Relaxed structures: TaMo3S8

In TaMo3S8, one Mo atom in 9 (site 1 of 2) was replaced by Fe or Re. All runs used one cell of 36 atoms, in which the atoms and the lattice relaxed.

Fe substituting for Mo (site 1 of 2) in TaMo3S8 (P-6m2), 1 in 9, spin-polarized, relaxed in PBE+D3(BJ):
{"group": "P31m", "cell": {"a": 5.521, "c": 23.895}, "sites": [["Fe", "1a", 0, 0, 0.7503], ["Mo", "1a", 0, 0, 0.2501], ["Mo", "2b", "1/3", "2/3", 0.2501], ["Mo", "2b", "1/3", "2/3", 0.7504], ["Mo", "3c", 0, 0.6665, 0.5016], ["S", "1a", 0, 0, 0.0652], ["S", "1a", 0, 0, 0.4366], ["S", "1a", 0, 0, 0.5663], ["S", "1a", 0, 0, 0.931], ["S", "2b", "1/3", "2/3", 0.0651], ["S", "2b", "1/3", "2/3", 0.4366], ["S", "2b", "1/3", "2/3", 0.5666], ["S", "2b", "1/3", "2/3", 0.9306], ["S", "3c", 0, 0.6667, 0.1851], ["S", "3c", 0, 0.6667, 0.315], ["S", "3c", 0, 0.6811, 0.813], ["S", "3c", 0, 0.6811, 0.688], ["Ta", "3c", 0, 0.6666, 0.998]]}

Re substituting for Mo (site 1 of 2) in TaMo3S8 (P-6m2), 1 in 9, relaxed in PBE+D3(BJ):
{"group": "P31m", "cell": {"a": 5.521, "c": 23.907}, "sites": [["Mo", "1a", 0, 0, 0.2496], ["Mo", "2b", "1/3", "2/3", 0.2496], ["Mo", "2b", "1/3", "2/3", 0.7514], ["Mo", "3c", 0, 0.6666, 0.5008], ["Re", "1a", 0, 0, 0.7514], ["S", "1a", 0, 0, 0.0652], ["S", "1a", 0, 0, 0.4357], ["S", "1a", 0, 0, 0.5656], ["S", "1a", 0, 0, 0.9309], ["S", "2b", "1/3", "2/3", 0.0651], ["S", "2b", "1/3", "2/3", 0.4357], ["S", "2b", "1/3", "2/3", 0.5657], ["S", "2b", "1/3", "2/3", 0.9309], ["S", "3c", 0, 0.6667, 0.1846], ["S", "3c", 0, 0.6667, 0.3145], ["S", "3c", 0, 0.6701, 0.687], ["S", "3c", 0, 0.6702, 0.8163], ["Ta", "3c", 0, 0.6667, 0.9982]]}
